Relaxed structures from a DFT study of interstitial C in LiTaO3 (R3c)

They can include metastable forms and reference structures, such as a clean host or a free molecule. Learned potentials proposed many of the starting structures, and made any amorphous part.

A periodic cell (CLi16O48Ta16, charge -1, net moment 1 μB), relaxed in HSE06:
81
Lattice="5.1374 -8.8982 0 -5.1374 -8.8982 0 -5.1374 -2.9661 -9.201" pbc="T T T"
Li -2.588 -7.4 -9.165
Li -2.536 -16.263 -9.142
Li -5.162 -11.831 -9.142
Ta -5.151 -14.818 -8.467
Ta -2.574 -10.384 -8.461
Ta -7.708 -10.318 -8.467
Ta -5.142 -5.888 -8.481
O -4.368 -4.27 -7.786
O -1.678 -15.009 -7.578
O -4.211 -19.352 -7.53
O -4.15 -16.094 -7.472
O -6.786 -15.038 -7.513
O -4.53 -13.274 -7.493
O -1.564 -11.695 -7.521
O -6.727 -11.639 -7.497
O -4.204 -10.583 -7.484
O -7.065 -8.794 -7.513
O -1.953 -8.838 -7.509
O -4.148 -7.177 -7.473
Li -7.668 -13.333 -6.921
Li -2.619 -13.328 -6.884
Li -5.153 -8.865 -6.875
Li -0.016 -8.874 -6.831
Ta 0.117 -11.884 -6.287
Ta -2.554 -16.255 -6.153
Ta -2.57 -7.417 -6.165
Ta -5.155 -11.856 -6.145
O -0.361 -13.757 -5.727
O -0.551 -10.214 -5.261
O -3.53 -17.544 -5.168
O -3.162 -14.727 -5.187
O -6.152 -13.175 -5.201
O -5.809 -10.305 -5.202
O -3.571 -8.716 -5.189
O -6.061 -7.627 -5.207
O -0.926 -7.58 -5.21
O -3.135 -5.897 -5.179
O -3.434 -3.146 -5.23
O -3.602 -12.021 -5.111
C -1.077 -12.919 -5.002
Li -2.457 -10.444 -4.656
Li 2.544 -10.35 -4.583
Li -4.986 -6.13 -4.469
Li 0.003 -5.922 -4.54
Ta -5.164 -8.923 -3.867
Ta -0.035 -8.914 -3.918
Ta -2.583 -4.441 -3.864
Ta -2.647 -13.326 -3.729
O -1.664 -17.99 -2.903
O 0.89 -13.561 -2.937
O -4.403 -13.537 -2.901
O -4.185 -10.174 -2.851
O 0.986 -10.195 -2.907
O -1.654 -9.11 -2.912
O -4.55 -7.347 -2.916
O 0.597 -7.339 -2.908
O -1.645 -5.754 -2.854
O -1.962 -2.909 -2.895
O -1.65 -14.648 -2.8
O -2.007 -11.778 -2.827
Li -0.047 -11.869 -2.364
Li -2.594 -7.42 -2.26
Li 2.509 -7.421 -2.258
Li -0.052 -2.951 -2.218
Ta -0.012 -14.818 -1.555
Ta 2.529 -10.37 -1.581
Ta -0.019 -5.931 -1.574
Ta -2.588 -10.333 -1.539
O -0.999 -16.128 -0.584
O -0.639 -13.274 -0.602
O -3.584 -11.69 -0.627
O 1.537 -11.668 -0.599
O -0.965 -10.547 -0.56
O -3.211 -8.764 -0.648
O 1.922 -8.835 -0.604
O -1.024 -7.233 -0.592
O -3.507 -6.08 -0.609
O 1.618 -6.141 -0.591
O -0.615 -4.386 -0.577
O -0.963 -1.693 -0.639
Li -5.125 -8.911 -0.04

A periodic cell (CLi16O48Ta16, charge -2), relaxed in HSE06:
81
Lattice="5.1374 -8.8982 0 -5.1374 -8.8982 0 -5.1374 -2.9661 -9.201" pbc="T T T"
Li -7.652 -7.402 -9.188
Li -2.564 -7.456 -9.09
Li -5.106 -3.046 -9.133
Ta -5.144 -14.853 -8.465
Ta -2.539 -10.458 -8.489
Ta -7.634 -10.374 -8.508
Ta -5.1 -5.991 -8.481
O -4.125 -19.559 -7.6
O -1.539 -11.769 -7.579
O -1.874 -8.856 -7.577
O -4.474 -4.465 -7.567
O -4.117 -16.189 -7.543
O -6.747 -15.11 -7.492
O -1.619 -15.089 -7.537
O -4.495 -13.33 -7.521
O -6.664 -11.721 -7.535
O -4.152 -10.593 -7.476
O -7.023 -8.877 -7.487
O -4.046 -7.248 -7.527
Li -5.004 -17.928 -7.046
Li -2.524 -13.38 -6.888
Li -5.068 -8.871 -6.898
Li -2.594 -4.577 -6.869
Ta -2.597 -16.329 -6.17
Ta -5.162 -11.88 -6.193
Ta 0.076 -11.841 -6.193
Ta -2.423 -7.585 -6.119
C -0.711 -10.328 -5.363
O -3.198 -14.766 -5.252
O -3.829 -8.588 -5.293
O -3.53 -17.602 -5.184
O -0.978 -13.265 -5.216
O -6.113 -13.184 -5.203
O -3.525 -12.144 -5.236
O -5.764 -10.373 -5.183
O -0.771 -7.355 -5.176
O -3.116 -5.951 -5.208
O -3.427 -3.209 -5.201
O -1.734 -9.497 -5.103
O -6.149 -7.57 -5.125
Li -5.058 -5.959 -4.7
Li -5.035 -14.708 -4.538
Li -3.055 -10.528 -4.48
Li 2.488 -10.395 -4.514
Ta -2.475 -13.363 -3.935
Ta -0.11 -8.865 -3.933
Ta -5.198 -8.846 -3.874
Ta -2.563 -4.506 -3.907
O -1.948 -11.796 -2.951
O -1.664 -17.999 -2.893
O -1.556 -14.664 -2.877
O -4.161 -13.572 -2.94
O 0.941 -13.578 -2.922
O -4.119 -10.16 -2.929
O 1.008 -10.176 -2.907
O -4.483 -7.376 -2.894
O 0.706 -7.359 -2.893
O -1.546 -5.758 -2.884
O -1.936 -2.945 -2.917
O -1.541 -9.021 -2.661
Li 0.012 -11.829 -2.398
Li 2.559 -7.434 -2.273
Li -2.548 -7.386 -2.201
Li -0.003 -2.987 -2.244
Ta 0.012 -14.839 -1.576
Ta -2.558 -10.367 -1.578
Ta 2.547 -10.428 -1.611
Ta 0.088 -5.958 -1.635
O -0.962 -16.161 -0.609
O -0.623 -13.329 -0.608
O -3.567 -11.702 -0.647
O 1.556 -11.716 -0.615
O -0.943 -10.648 -0.578
O -3.194 -8.863 -0.605
O 1.947 -8.873 -0.604
O -0.955 -7.241 -0.606
O 1.681 -6.169 -0.601
O -3.468 -6.141 -0.615
O -0.584 -4.434 -0.637
O -0.944 -1.738 -0.641
Li 0.007 -8.937 -0.093

A periodic cell (CLi16O48Ta16, charge +4), relaxed in DD-RSH-CAM:
81
Lattice="5.1374 -8.8982 0 -5.1374 -8.8982 0 -5.1374 -2.9661 -9.201" pbc="T T T"
Li -5.08 -11.99 -9.183
Li -2.867 -16.382 -9.086
Li -2.439 -7.587 -9.014
Ta -5.186 -14.825 -8.508
Ta -7.74 -10.379 -8.466
Ta -2.566 -10.419 -8.481
Ta -5.208 -5.809 -8.278
O -7.114 -8.813 -7.58
O -4.218 -19.452 -7.47
O -4.118 -16.08 -7.486
O -6.774 -15.063 -7.507
O -4.551 -13.282 -7.537
O -1.547 -11.682 -7.462
O -4.19 -10.615 -7.471
O -1.979 -8.846 -7.536
O -4.137 -7.165 -7.519
O -4.43 -4.365 -7.452
O -1.66 -15.001 -7.429
O -6.744 -11.664 -7.449
Li -5.191 -17.701 -7.057
Li -2.649 -13.29 -7.029
Li -5.124 -8.861 -6.921
Li -2.527 -4.477 -6.821
Ta -5.17 -11.857 -6.258
Ta 0.072 -11.776 -6.204
Ta -2.559 -7.435 -6.168
Ta -2.601 -16.311 -6.141
O -3.558 -17.667 -5.209
O -0.933 -13.19 -5.212
O -0.669 -10.359 -5.161
O -3.602 -8.697 -5.232
O -6.088 -7.664 -5.225
O -0.91 -7.672 -5.243
O -3.114 -5.886 -5.174
O -3.52 -3.187 -5.163
O -3.194 -14.805 -5.129
O -6.111 -13.133 -5.139
O -3.568 -12.153 -5.128
O -5.717 -10.403 -5.116
Li -5.163 -14.844 -5.033
Li -2.681 -10.391 -4.803
Li -5.024 -5.995 -4.576
Li -2.508 -1.529 -4.549
Ta -2.343 -13.278 -4.01
Ta 0.071 -8.992 -3.983
Ta -5.157 -8.862 -3.89
Ta -2.569 -4.452 -3.85
Li -5.209 -11.685 -3.572
O -1.892 -11.766 -2.963
O -4.07 -10.166 -2.961
O 0.72 -7.403 -2.953
O -1.591 -18.043 -2.863
O -1.585 -14.607 -2.874
O 0.969 -13.59 -2.875
O 1.022 -10.177 -2.888
O -1.582 -8.978 -2.88
O -4.541 -7.333 -2.936
O -1.929 -2.904 -2.926
O -1.488 -5.709 -2.802
O -4.138 -13.248 -2.559
Li -2.686 -7.291 -2.356
Li -2.473 -16.346 -2.281
Li 0.054 -11.87 -2.256
Ta -2.454 -10.2 -1.771
Ta -0.004 -6.302 -1.661
Ta -0.031 -14.837 -1.581
Ta 2.617 -10.426 -1.552
C 0.789 -3.837 -1.427
O -3.642 -11.878 -0.837
O -0.215 -4.277 -0.784
O -1.026 -16.134 -0.607
O -0.592 -13.324 -0.574
O 1.554 -11.686 -0.604
O -0.986 -10.642 -0.632
O -3.203 -8.923 -0.582
O 1.982 -8.892 -0.583
O -0.999 -7.37 -0.574
O -3.511 -6.23 -0.624
O 1.59 -6.206 -0.609
O -0.928 -1.736 -0.498
Li -5.147 -8.889 -0.178

A periodic cell (CLi16O48Ta16, charge +3, net moment 1 μB), relaxed in DD-RSH-CAM:
81
Lattice="5.1374 -8.8982 0 -5.1374 -8.8982 0 -5.1374 -2.9661 -9.201" pbc="T T T"
Li -10.206 -11.88 -9.163
Li -7.678 -7.442 -9.141
Ta -2.402 -10.314 -8.552
Ta -5.104 -14.885 -8.545
Ta -5.163 -5.861 -8.488
Ta -7.726 -10.38 -8.447
Li -5.24 -8.676 -8.091
O -4.454 -13.279 -7.55
O -4.065 -7.155 -7.575
O -4.191 -19.503 -7.472
O -4.134 -16.075 -7.479
O -1.6 -15.053 -7.462
O -6.741 -14.94 -7.461
O -1.569 -11.649 -7.479
O -7.126 -8.809 -7.535
O -1.906 -8.797 -7.547
O -4.532 -4.352 -7.517
O -6.646 -11.631 -7.44
O -4.103 -10.391 -7.187
Li -2.497 -13.366 -6.864
Li -2.658 -4.338 -6.927
Li -5.091 -17.784 -6.846
Ta -2.504 -7.262 -6.31
Ta -5.12 -12.128 -6.236
Ta -0.029 -11.854 -6.16
C -4.535 -9.554 -6.216
Ta -2.533 -16.326 -6.142
O -5.426 -10.188 -5.415
O -3.655 -8.881 -5.45
O -3.604 -17.593 -5.201
O -3.176 -14.795 -5.181
O -6.152 -13.206 -5.163
O -1.023 -13.154 -5.19
O -3.534 -12.141 -5.184
O -0.609 -10.335 -5.174
O -1 -7.654 -5.205
O -3.208 -5.921 -5.171
O -3.515 -3.223 -5.201
O -6.096 -7.617 -5.091
Li -5.155 -5.903 -4.692
Li 0.029 -6.004 -4.572
Li -2.533 -10.496 -4.506
Li 2.33 -10.395 -4.503
Ta -2.575 -13.363 -3.864
Ta -0.053 -8.879 -3.888
Ta -2.606 -4.425 -3.846
Ta -5.195 -8.798 -3.74
O -1.653 -17.994 -2.873
O -1.558 -14.64 -2.859
O -4.197 -13.564 -2.86
O 0.91 -13.526 -2.867
O -1.98 -11.794 -2.927
O -4.144 -10.136 -2.917
O 1.008 -10.143 -2.884
O -1.649 -9.102 -2.897
O -4.462 -7.337 -2.871
O 0.586 -7.34 -2.919
O -1.598 -5.715 -2.855
O -1.981 -2.878 -2.936
Li -2.631 -16.27 -2.386
Li -0.055 -11.776 -2.402
Li -5.129 -11.819 -2.309
Li -2.55 -7.413 -2.216
Ta 0.036 -14.755 -1.587
Ta -2.576 -10.377 -1.575
Ta -0.029 -5.915 -1.627
Ta 2.524 -10.361 -1.537
O -0.982 -16.128 -0.597
O -0.659 -13.299 -0.561
O 1.558 -11.696 -0.597
O -3.619 -11.642 -0.637
O -0.938 -10.616 -0.624
O -3.148 -8.833 -0.584
O -3.535 -6.149 -0.577
O -0.964 -1.696 -0.612
O 1.928 -8.847 -0.541
O -0.995 -7.188 -0.538
O 1.558 -6.186 -0.514
O -0.598 -4.451 -0.508
Li -0.051 -8.906 -0.271
Li 2.453 -4.429 -0.128

A periodic cell (CLi16O48Ta16, charge +2), relaxed in DD-RSH-CAM:
81
Lattice="5.1374 -8.8982 0 -5.1374 -8.8982 0 -5.1374 -2.9661 -9.201" pbc="T T T"
Ta -5.223 -14.915 -8.464
Ta -7.71 -10.382 -8.526
Ta -2.597 -10.27 -8.464
Ta -5.032 -5.967 -8.465
O -1.725 -14.892 -7.728
O -4.34 -13.305 -7.712
O -1.645 -11.835 -7.71
O -4.21 -19.551 -7.573
O -6.649 -11.664 -7.572
O -7.119 -8.816 -7.579
O -4.195 -16.141 -7.46
O -4.175 -10.544 -7.465
O -4.472 -4.456 -7.471
O -6.801 -15.036 -7.435
O -1.917 -8.841 -7.435
O -4.134 -7.266 -7.432
Li -7.697 -13.295 -6.891
Li -5.189 -8.918 -6.883
Li 0.037 -8.939 -6.88
Li -2.57 -13.353 -6.601
Ta -2.591 -16.294 -6.226
Ta -5.1 -11.868 -6.231
Ta -0.019 -11.903 -6.231
Ta -2.569 -7.419 -6.121
O -3.579 -17.587 -5.293
O -3.163 -14.763 -5.255
O -6.157 -13.122 -5.253
O -5.727 -10.354 -5.295
O -0.577 -10.351 -5.26
O -6.105 -7.667 -5.255
O -3.535 -3.212 -5.291
O -1.041 -13.162 -5.25
O -3.495 -12.12 -5.249
Li -7.702 -10.389 -5.058
O -3.591 -8.71 -5.146
O -0.941 -7.656 -5.143
O -3.176 -5.89 -5.142
Li -0.034 -14.856 -4.595
Li -5.137 -14.796 -4.595
Li -2.533 -10.406 -4.598
Ta -5.149 -8.954 -3.912
Ta 0.044 -8.889 -3.908
Ta -2.61 -4.418 -3.913
Ta -2.572 -13.35 -3.848
O -1.757 -18.248 -3.035
O 1.264 -10.196 -3.027
O -2.079 -2.707 -3.03
O -1.574 -14.653 -2.916
O -4.199 -13.558 -2.921
O 0.935 -13.574 -2.92
O -1.936 -11.829 -2.922
O -4.126 -10.198 -2.918
O -1.529 -9.207 -2.907
O -4.638 -7.422 -2.909
O 0.62 -7.37 -2.926
O -1.54 -5.621 -2.907
C 2.569 -10.383 -2.539
Li -2.572 -7.422 -2.302
Li 0.141 -11.827 -2.24
Li 2.537 -7.561 -2.241
Li -0.116 -2.873 -2.241
Ta -0.036 -14.848 -1.598
Ta -2.543 -10.414 -1.595
Ta 0.006 -5.9 -1.597
O -3.136 -8.859 -0.66
O -1.028 -7.189 -0.655
O -3.536 -6.195 -0.653
O -1.052 -16.122 -0.62
O -0.664 -13.336 -0.58
O 1.507 -11.878 -0.569
O -3.531 -11.708 -0.578
O -0.934 -10.647 -0.611
O 1.801 -8.722 -0.565
O 1.626 -6.105 -0.577
O -0.588 -4.375 -0.625
O -0.741 -1.645 -0.57
Ta 2.57 -10.387 -0.236
Li -2.569 -13.35 -0.07
Li -0.116 -8.868 -0.054
Li -5.049 -8.819 -0.057
Li -2.538 -4.565 -0.059

A periodic cell (CLi16O48Ta16, charge +1, net moment 1 μB), relaxed in DD-RSH-CAM:
81
Lattice="5.1374 -8.8982 0 -5.1374 -8.8982 0 -5.1374 -2.9661 -9.201" pbc="T T T"
Li -2.573 -16.25 -9.146
Li -5.119 -11.895 -9.149
Li -2.577 -7.399 -9.15
Ta -5.167 -14.823 -8.471
Ta -2.578 -10.374 -8.456
Ta -7.628 -10.306 -8.509
Ta -5.133 -5.889 -8.495
O -4.455 -4.238 -7.734
O -4.199 -19.285 -7.538
O -4.117 -16.046 -7.462
O -6.776 -15.049 -7.503
O -1.629 -14.991 -7.522
O -4.569 -13.258 -7.514
O -6.736 -11.614 -7.468
O -4.189 -10.596 -7.471
O -7.074 -8.794 -7.513
O -1.97 -8.835 -7.509
O -4.136 -7.147 -7.47
O -1.569 -11.672 -7.45
Li -2.67 -13.34 -7.125
Li -7.674 -13.354 -6.916
Li -5.139 -8.856 -6.854
Li -5.16 -17.653 -6.837
Ta 0.189 -11.673 -6.405
Ta -2.581 -7.423 -6.169
Ta -2.544 -16.252 -6.144
Ta -5.144 -11.863 -6.149
O -0.352 -13.801 -5.617
O -0.537 -10.261 -5.265
O -3.506 -3.161 -5.258
O -3.552 -17.526 -5.175
O -3.129 -14.718 -5.152
O -6.162 -13.145 -5.185
O -5.77 -10.33 -5.187
O -3.587 -8.693 -5.184
O -6.067 -7.645 -5.192
O -0.937 -7.623 -5.219
O -3.122 -5.894 -5.178
O -3.547 -12.09 -5.139
C -1.037 -13.053 -5.035
Li -2.494 -10.409 -4.661
Li 2.558 -10.352 -4.556
Li -0.055 -5.955 -4.607
Li -4.894 -6.248 -4.416
Ta -5.171 -8.943 -3.86
Ta -0.017 -8.88 -3.889
Ta -2.585 -4.45 -3.855
Ta -2.77 -13.332 -3.688
O -1.656 -18.011 -2.896
O 0.882 -13.58 -2.95
O -1.995 -11.817 -2.862
O -4.166 -10.176 -2.852
O 0.988 -10.164 -2.9
O -1.639 -9.129 -2.926
O -4.574 -7.367 -2.895
O 0.577 -7.319 -2.907
O -2.004 -2.903 -2.912
O -1.665 -14.585 -2.807
O -4.415 -13.497 -2.84
O -1.636 -5.731 -2.839
Li -0.034 -11.854 -2.277
Li -2.625 -7.432 -2.321
Li 2.532 -7.424 -2.272
Li -0.103 -2.892 -2.216
Ta 2.52 -10.373 -1.579
Ta -2.575 -10.345 -1.556
Ta -0.013 -14.818 -1.548
Ta -0.035 -5.926 -1.539
O -0.968 -1.723 -0.653
O -1.011 -16.116 -0.584
O -0.617 -13.287 -0.583
O -3.584 -11.666 -0.614
O 1.532 -11.653 -0.592
O -0.96 -10.582 -0.587
O -3.173 -8.796 -0.624
O 1.953 -8.845 -0.576
O -1.001 -7.256 -0.577
O 1.593 -6.153 -0.579
O -3.508 -6.111 -0.618
O -0.623 -4.403 -0.546
Li -5.126 -8.94 -0.204

A periodic cell (CLi16O48Ta16), relaxed in DD-RSH-CAM:
81
Lattice="5.1374 -8.8982 0 -5.1374 -8.8982 0 -5.1374 -2.9661 -9.201" pbc="T T T"
Li -5.146 -11.866 -9.152
Li -2.579 -7.407 -9.15
Li -2.55 -16.258 -9.145
Ta -5.159 -14.827 -8.466
Ta -2.576 -10.373 -8.462
Ta -7.682 -10.323 -8.468
Ta -5.123 -5.906 -8.502
O -4.413 -4.284 -7.748
O -4.207 -19.348 -7.545
O -4.121 -16.062 -7.462
O -6.774 -15.051 -7.506
O -1.627 -14.998 -7.533
O -4.559 -13.272 -7.502
O -1.57 -11.681 -7.505
O -6.728 -11.626 -7.478
O -4.189 -10.601 -7.474
O -7.079 -8.801 -7.504
O -1.974 -8.837 -7.505
O -4.134 -7.168 -7.477
Li -2.656 -13.346 -7.092
Li -7.661 -13.351 -6.926
Li -5.144 -8.863 -6.876
Li -0.015 -8.838 -6.846
Ta 0.152 -11.819 -6.334
Ta -2.576 -7.412 -6.159
Ta -2.536 -16.25 -6.146
Ta -5.145 -11.862 -6.142
O -0.409 -13.66 -5.614
O -0.507 -10.173 -5.284
O -3.52 -17.508 -5.151
O -3.123 -14.718 -5.159
O -6.174 -13.151 -5.194
O -5.773 -10.322 -5.189
O -3.57 -8.701 -5.184
O -6.052 -7.64 -5.203
O -0.945 -7.576 -5.2
O -3.157 -5.883 -5.191
O -3.481 -3.14 -5.217
O -3.58 -12.081 -5.125
C -1.134 -12.842 -5.048
Li -2.427 -10.465 -4.718
Li 2.557 -10.345 -4.565
Li -0.032 -5.929 -4.575
Li -4.979 -6.167 -4.459
Ta -5.152 -8.931 -3.866
Ta -0.021 -8.9 -3.92
Ta -2.591 -4.447 -3.858
Ta -2.732 -13.364 -3.676
O -1.64 -18.011 -2.898
O 0.877 -13.566 -2.941
O -4.437 -13.506 -2.877
O -4.163 -10.175 -2.852
O 0.998 -10.163 -2.901
O -1.633 -9.142 -2.914
O -4.56 -7.354 -2.909
O 0.579 -7.313 -2.908
O -1.996 -2.913 -2.898
O -1.646 -14.624 -2.821
O -1.989 -11.845 -2.821
O -1.657 -5.742 -2.845
Li -0.024 -11.85 -2.269
Li -2.602 -7.442 -2.29
Li 2.517 -7.436 -2.271
Li -0.087 -2.914 -2.226
Ta 2.529 -10.368 -1.582
Ta -2.574 -10.345 -1.559
Ta -0.042 -5.946 -1.556
Ta 0.003 -14.823 -1.549
O -1.008 -16.111 -0.59
O -0.615 -13.293 -0.584
O -3.583 -11.682 -0.626
O 1.534 -11.65 -0.592
O -0.962 -10.583 -0.574
O -3.177 -8.798 -0.633
O 1.944 -8.839 -0.595
O -1.024 -7.241 -0.58
O -3.509 -6.106 -0.61
O 1.596 -6.149 -0.591
O -0.623 -4.405 -0.562
O -0.967 -1.717 -0.645
Li -5.122 -8.931 -0.112

A periodic cell (CLi16O48Ta16, charge -1, net moment 1 μB), relaxed in DD-RSH-CAM:
81
Lattice="5.1374 -8.8982 0 -5.1374 -8.8982 0 -5.1374 -2.9661 -9.201" pbc="T T T"
Li -2.588 -7.401 -9.173
Li -2.535 -16.262 -9.147
Li -5.162 -11.832 -9.149
Ta -5.15 -14.817 -8.468
Ta -2.573 -10.384 -8.462
Ta -7.707 -10.317 -8.468
Ta -5.14 -5.892 -8.486
O -4.388 -4.275 -7.782
O -1.662 -15.022 -7.572
O -4.199 -19.364 -7.526
O -4.144 -16.077 -7.469
O -6.775 -15.05 -7.511
O -4.547 -13.277 -7.489
O -1.557 -11.678 -7.52
O -6.722 -11.623 -7.495
O -4.193 -10.598 -7.481
O -7.081 -8.797 -7.51
O -1.972 -8.841 -7.505
O -4.141 -7.161 -7.472
Li -7.668 -13.332 -6.932
Li -2.619 -13.33 -6.896
Li -5.154 -8.865 -6.883
Li -0.016 -8.877 -6.837
Ta 0.119 -11.885 -6.286
Ta -2.553 -16.254 -6.153
Ta -2.57 -7.414 -6.166
Ta -5.155 -11.855 -6.145
O -0.364 -13.743 -5.72
O -0.533 -10.212 -5.255
O -3.536 -17.527 -5.166
O -3.149 -14.732 -5.184
O -6.159 -13.158 -5.197
O -5.792 -10.307 -5.198
O -3.579 -8.696 -5.188
O -6.071 -7.638 -5.205
O -0.938 -7.594 -5.207
O -3.124 -5.897 -5.179
O -3.439 -3.155 -5.228
O -3.613 -12.035 -5.111
C -1.075 -12.917 -5
Li -2.456 -10.446 -4.667
Li 2.545 -10.349 -4.592
Li -4.986 -6.13 -4.479
Li -0.001 -5.923 -4.545
Ta -5.163 -8.92 -3.869
Ta -0.033 -8.914 -3.918
Ta -2.584 -4.441 -3.866
Ta -2.649 -13.327 -3.73
O -1.653 -18.004 -2.9
O -4.391 -13.552 -2.893
O 0.9 -13.574 -2.934
O 0.994 -10.179 -2.904
O -1.642 -9.124 -2.909
O -4.569 -7.345 -2.917
O 0.581 -7.342 -2.903
O -1.64 -5.738 -2.851
O -1.98 -2.914 -2.892
O -1.651 -14.632 -2.789
O -2.026 -11.783 -2.824
O -4.179 -10.155 -2.849
Li -0.048 -11.869 -2.374
Li -2.594 -7.421 -2.267
Li 2.509 -7.423 -2.265
Li -0.052 -2.953 -2.227
Ta -0.014 -14.816 -1.556
Ta 2.531 -10.371 -1.582
Ta -0.021 -5.932 -1.574
Ta -2.587 -10.334 -1.543
O -1.004 -16.113 -0.58
O -0.622 -13.276 -0.597
O -3.59 -11.674 -0.627
O 1.532 -11.65 -0.594
O -0.977 -10.561 -0.556
O -3.194 -8.771 -0.643
O 1.939 -8.839 -0.601
O -1.03 -7.218 -0.588
O 1.606 -6.155 -0.589
O -3.52 -6.094 -0.606
O -0.6 -4.389 -0.576
O -0.972 -1.708 -0.639
Li -5.123 -8.915 -0.045

A periodic cell (CLi16O48Ta16, charge -2), relaxed in DD-RSH-CAM:
81
Lattice="5.1374 -8.8982 0 -5.1374 -8.8982 0 -5.1374 -2.9661 -9.201" pbc="T T T"
Li -7.651 -7.4 -9.199
Li -2.568 -7.458 -9.091
Li -5.101 -3.044 -9.139
Ta -5.142 -14.855 -8.465
Ta -2.542 -10.455 -8.489
Ta -7.633 -10.378 -8.508
Ta -5.104 -5.989 -8.484
O -4.114 -19.57 -7.597
O -1.533 -11.755 -7.588
O -1.899 -8.854 -7.565
O -4.497 -4.466 -7.57
O -4.109 -16.176 -7.54
O -6.74 -15.12 -7.491
O -1.614 -15.105 -7.537
O -4.507 -13.333 -7.516
O -6.647 -11.7 -7.531
O -4.145 -10.606 -7.473
O -7.046 -8.877 -7.486
O -4.047 -7.232 -7.529
Li -4.999 -17.94 -7.068
Li -2.515 -13.38 -6.891
Li -5.059 -8.865 -6.899
Li -2.605 -4.58 -6.876
Ta -2.598 -16.327 -6.171
Ta -5.156 -11.882 -6.19
Ta 0.075 -11.84 -6.199
Ta -2.43 -7.581 -6.115
C -0.715 -10.338 -5.365
O -3.828 -8.563 -5.276
O -3.544 -17.585 -5.185
O -3.185 -14.772 -5.243
O -0.992 -13.26 -5.214
O -6.119 -13.171 -5.201
O -3.525 -12.15 -5.228
O -5.732 -10.367 -5.186
O -0.788 -7.364 -5.154
O -3.115 -5.935 -5.215
O -3.438 -3.218 -5.195
O -1.716 -9.506 -5.083
O -6.15 -7.592 -5.134
Li -5.066 -5.958 -4.719
Li -5.039 -14.716 -4.553
Li -3.024 -10.547 -4.476
Li 2.478 -10.392 -4.524
Ta -2.472 -13.364 -3.933
Ta -0.116 -8.863 -3.928
Ta -5.194 -8.849 -3.872
Ta -2.565 -4.504 -3.909
O -1.649 -18.015 -2.892
O -1.549 -14.65 -2.872
O -4.16 -13.592 -2.941
O 0.948 -13.593 -2.917
O -1.959 -11.8 -2.947
O 1.019 -10.161 -2.898
O -4.093 -10.148 -2.942
O -4.502 -7.378 -2.888
O 0.688 -7.362 -2.888
O -1.541 -5.742 -2.883
O -1.959 -2.941 -2.914
O -1.53 -9.031 -2.651
Li 0.019 -11.822 -2.414
Li 2.55 -7.44 -2.289
Li -2.544 -7.388 -2.204
Li -0.004 -2.991 -2.247
Ta 0.011 -14.838 -1.575
Ta -2.552 -10.372 -1.575
Ta 2.548 -10.424 -1.61
Ta 0.085 -5.958 -1.639
O -0.972 -16.141 -0.604
O -0.602 -13.332 -0.601
O -3.576 -11.685 -0.645
O 1.55 -11.697 -0.609
O -0.945 -10.66 -0.576
O -3.174 -8.87 -0.601
O 1.959 -8.865 -0.603
O -0.968 -7.227 -0.608
O -3.475 -6.161 -0.616
O 1.667 -6.181 -0.597
O -0.572 -4.43 -0.639
O -0.951 -1.75 -0.645
Li 0.005 -8.934 -0.107

A periodic cell (CLi16O48Ta16, charge +3, net moment 1 μB), relaxed in HSE06:
81
Lattice="5.1374 -8.8982 0 -5.1374 -8.8982 0 -5.1374 -2.9661 -9.201" pbc="T T T"
Li -2.557 -16.335 -9.109
Ta -5.188 -14.901 -8.487
Ta -7.741 -10.368 -8.532
Ta -5.15 -5.931 -8.474
Ta -2.61 -10.353 -8.439
O -4.155 -16.124 -7.479
O -1.64 -15.086 -7.482
O -6.801 -15.002 -7.461
O -4.486 -13.33 -7.505
O -1.591 -11.681 -7.515
O -1.913 -8.844 -7.506
O -4.121 -7.239 -7.526
O -4.555 -4.39 -7.543
O -4.164 -19.49 -7.417
O -6.709 -11.613 -7.424
O -4.222 -10.578 -7.436
O -7.108 -8.89 -7.447
Li -5.16 -8.85 -7.149
Li -7.78 -13.257 -7.017
Li -2.526 -13.395 -6.857
Li 0.032 -8.908 -6.836
Ta -5.107 -12.041 -6.251
Ta -0.076 -11.884 -6.187
Ta -2.505 -7.417 -6.244
Ta -2.583 -16.301 -6.145
Li -7.935 -10.404 -5.795
O -3.556 -8.798 -5.253
O -3.536 -3.264 -5.269
O -3.63 -17.614 -5.226
O -3.205 -14.792 -5.181
O -6.17 -13.232 -5.242
O -1.059 -13.192 -5.215
O -3.527 -12.08 -5.181
O -0.621 -10.361 -5.172
O -0.979 -7.642 -5.179
O -3.292 -5.969 -5.169
O -6.081 -7.697 -5.144
O -5.902 -10.52 -4.906
Li -0.135 -14.814 -4.617
Li -2.517 -10.435 -4.557
Li 0.01 -5.973 -4.539
Ta -2.676 -4.581 -4.006
Ta -2.597 -13.334 -3.858
C -6.846 -10.565 -3.917
Ta -4.896 -8.782 -3.937
Ta 0.022 -8.926 -3.841
O -1.606 -18.358 -3.112
O -1.841 -2.775 -3.14
O -1.542 -14.646 -2.906
O -4.212 -13.564 -2.877
O 0.943 -13.528 -2.87
O -1.949 -11.818 -2.894
O -4.107 -10.167 -2.891
O -1.635 -9.114 -2.884
O 0.608 -7.361 -2.907
O -4.459 -7.348 -2.867
O -1.586 -5.699 -2.906
O 0.975 -10.205 -2.794
Li -0.036 -11.865 -2.374
Li -2.495 -7.401 -2.265
Li -5.032 -11.839 -2.198
Li 2.474 -7.237 -2.206
Ta -2.558 -10.375 -1.564
Ta -0.04 -5.903 -1.587
Ta -0.041 -14.815 -1.546
Ta 2.451 -10.389 -1.435
O -1.055 -16.146 -0.635
O -0.693 -13.303 -0.573
O 1.561 -11.768 -0.574
O -3.609 -11.679 -0.621
O -0.934 -10.595 -0.561
O -3.214 -8.861 -0.573
O 1.9 -8.848 -0.578
O -1.048 -7.232 -0.619
O 1.594 -6.17 -0.588
O -3.546 -6.122 -0.561
O -0.66 -4.399 -0.604
O -0.988 -1.71 -0.621
Li -0.065 -8.867 -0.068
Li 2.469 -4.448 -0.088
Li 5.104 -8.927 -0.002
